La4N2Te3 (C2/c)

This crystal was derived from La4N2Se3 (C2/c) by replacing Se by Te.

We optimised the atoms and lattice with plane-wave HSE06 in our DFT code, keeping the symmetry. For comparison we relaxed it with r2SCAN (our DFT code), r2SCAN+SOC (our DFT code) and the machine-learned potential PET-OMAD-S.

Computing times, on virtual CPUs of a shared AMD EPYC server
Method | k-points | One run
HSE06 (our DFT code) | 2×2×3 | 1.7 min on 2 CPUs
r2SCAN (our DFT code) | 3×3×4 | 1.8 min on 2 CPUs
r2SCAN+SOC (our DFT code) | 3×3×4 | 2.2 min on 8 CPUs
N12-SX (VASP) | 2×2×2 | not given
PET-OMAD-S | n/a | under 1 s on 1 CPU
One run is the wall time to compute the 18-atom cell from scratch, at fixed geometry with those k-points, plus any analysis of its bands, orbitals and charges, which differs between methods. Semilocal runs correct the energies, forces and stresses of HSE06 (our DFT code) for a coarse k-mesh, and a single run's time leaves them out.

The HSE06 k-mesh is coarse, which can put its gap about 0.05 eV off.

{"space_group": "C2/c (No. 15)", "abc_angstrom": [14.077, 10.736, 6.892], "angles": [90, 92.16, 90], "sites": [["N", "8f", 0.2911, 0.125, 0.0776], ["Te", "4e", 0, 0.4049, 0.25], ["Te", "8f", 0.1156, 0.1326, 0.5435], ["La", "8f", 0.1328, 0.1907, 0.0252], ["La", "8f", 0.3274, 0.0694, 0.4066]]}

Property | Method and value
Band gap (eV) | HSE06 gives 1.79, r2SCAN gives 1.48, r2SCAN+SOC gives 1.44
Formation energy (eV/atom) | HSE06 gives −1.808, r2SCAN gives −1.888, r2SCAN+SOC gives −1.884, PET-OMAD-S gives −1.514
Volume per atom (Å³) | HSE06 gives 28.91, r2SCAN gives 29.22, r2SCAN+SOC gives 29.20, PET-OMAD-S gives 28.21
Bulk modulus (GPa) | PET-OMAD-S gives 45
Harmonic-mean electron mass (m_e) | r2SCAN gives 0.877, r2SCAN+SOC gives 0.870
Shear modulus (GPa) | PET-OMAD-S gives 20
Debye temperature from elasticity (K) | PET-OMAD-S gives 193

In HSE06 the gap is nearly direct.

A sample of this composition has been made, with a cell that fits Pnma (Lissner and Schleid, 2005).

At 0 K, HSE06 finds no imaginary vibration at the zone centre.